Relaxed structures: In2GaAlO6

One point defect at a time was put into In2GaAlO6: O vacancy (next to 3 Al); In vacancy; Al-on-In antisite. The perfect cell has 30 atoms. Its lattice was held, and the atoms relaxed.

A neutral O vacancy (next to 3 Al) in In2GaAlO6 (P-6m2), 30-atom cell, relaxed in PBE (VASP):
{"group": "P-62m", "cell": {"a": 5.766, "c": 12.123}, "sites": [["Al", "3f", 0, 0.3442, 0], ["Ga", "3g", 0, 0.6661, 0.5], ["In", "2e", 0, 0, 0.2472], ["In", "4h", "1/3", "2/3", 0.2447], ["O", "1b", 0, 0, 0.5], ["O", "2c", "1/3", "2/3", 0], ["O", "2d", "1/3", "2/3", 0.5], ["O", "6i", 0, 0.3274, 0.1542], ["O", "6i", 0, 0.6656, 0.3343]]}

A neutral In vacancy in In2GaAlO6 (P-6m2), 30-atom cell, spin-polarized, relaxed in PBE (VASP):
{"group": "P31m", "cell": {"a": 5.766, "c": 12.123}, "sites": [["Al", "3c", 0, 0.3307, 0.9986], ["Ga", "3c", 0, 0.6664, 0.4997], ["In", "1a", 0, 0, 0.7568], ["In", "2b", "1/3", "2/3", 0.2452], ["In", "2b", "1/3", "2/3", 0.7497], ["O", "1a", 0, 0, 0.0001], ["O", "1a", 0, 0, 0.4985], ["O", "2b", "1/3", "2/3", 0.5143], ["O", "2b", "1/3", "2/3", 0.9919], ["O", "3c", 0, 0.3353, 0.8443], ["O", "3c", 0, 0.3749, 0.1464], ["O", "3c", 0, 0.629, 0.3422], ["O", "3c", 0, 0.6726, 0.6677]]}
